Relaxed structures: BiTeCl

Sheets with different numbers of (0001) layers were taken from layered BiTeCl, stacked as in the bulk. Indices refer to the conventional cell of the ordered crystal (P63mc). Each sheet stands free in vacuum, and its atoms and in-plane lattice relaxed.

BiTeCl (P63mc), relaxed in PBE+D3(BJ) (VASP):
{"group": "P6_3mc", "cell": {"a": 4.244, "c": 12.457}, "sites": [["Bi", "2b", "1/3", "2/3", 0.1374], ["Cl", "2a", 0, 0, 0.0018], ["Te", "2b", "1/3", "2/3", 0.7789]]}

A sheet of BiTeCl (P63mc), 1 layer, relaxed in PBE+D3(BJ) (VASP):
3
Lattice="4.2391 0 0 -2.1196 3.6712 0 0 0 16.4521" pbc="T T F"
Te 2.12 1.224 6.502
Bi 0 2.447 8.292
Cl 0 0 9.922

A sheet of BiTeCl (P63mc), 2 layers, relaxed in PBE+D3(BJ) (VASP):
6
Lattice="4.2503 0 0 -2.1252 3.6809 0 0 0 22.6815" pbc="T T F"
Te 2.125 1.227 6.48
Bi 0 2.454 8.261
Cl 0 0 9.873
Te 0 2.454 12.774
Bi 2.125 1.227 14.552
Cl 0 0 16.178

A sheet of BiTeCl (P63mc), 3 layers, relaxed in PBE+D3(BJ) (VASP):
9
Lattice="4.2554 0 0 -2.1277 3.6852 0 0 0 28.9108" pbc="T T F"
Te 2.128 1.228 6.476
Bi 0 2.457 8.254
Cl 0 0 9.863
Te 0 2.457 12.748
Bi 2.128 1.228 14.52
Cl 0 0 16.131
Te 2.128 1.228 19.015
Bi 0 2.457 20.79
Cl 0 0 22.414

A sheet of BiTeCl (P63mc), 4 layers, relaxed in PBE+D3(BJ) (VASP):
12
Lattice="4.257 0 0 -2.1285 3.6867 0 0 0 35.1402" pbc="T T F"
Te 2.129 1.229 6.476
Bi 0 2.458 8.246
Cl 0 0 9.863
Te 0 2.458 12.74
Bi 2.129 1.229 14.507
Cl 0 0 16.131
Te 2.129 1.229 18.985
Bi 0 2.458 20.752
Cl 0 0 22.377
Te 0 2.458 25.247
Bi 2.129 1.229 27.02
Cl 0 0 28.646
